Relaxed structures: Se

Biaxial strain was applied to pure Se in the (10-10) plane. Positive strain is tensile. The atoms and the rest of the lattice relaxed, so that the only stress is the imposed one.

Se (P3221), -1.2% biaxial strain in the (10-10) plane, relaxed in PBE+D3(BJ) (Quantum ESPRESSO):
{"group": "C2", "cell": {"a": 7.143, "b": 4.009, "c": 5.07, "beta": 90.58}, "sites": [["Se", "2a", 0, 0.7482, 0], ["Se", "4c", 0.1237, 0.1259, 0.6669]]}

Se (P3221), -2.4% biaxial strain in the (10-10) plane, relaxed in PBE+D3(BJ) (Quantum ESPRESSO):
{"group": "C2", "cell": {"a": 7.281, "b": 3.96, "c": 5.008, "beta": 91.28}, "sites": [["Se", "2a", 0, 0.7446, 0], ["Se", "4c", 0.1232, 0.1277, 0.6672]]}

Se (P3221), -3.6% biaxial strain in the (10-10) plane, relaxed in PBE+D3(BJ) (Quantum ESPRESSO):
{"group": "C2", "cell": {"a": 7.437, "b": 3.911, "c": 4.947, "beta": 92.06}, "sites": [["Se", "2a", 0, 0.741, 0], ["Se", "4c", 0.1224, 0.1295, 0.6677]]}

Se (P3221), -3.6% biaxial strain in the (10-10) plane, other dimensions held, relaxed in PBE+D3(BJ) (Quantum ESPRESSO):
{"group": "C2", "cell": {"a": 7.027, "b": 3.911, "c": 4.947, "beta": 90.0}, "sites": [["Se", "2a", 0, 0.7344, 0], ["Se", "4c", 0.1283, 0.1328, 0.6654]]}
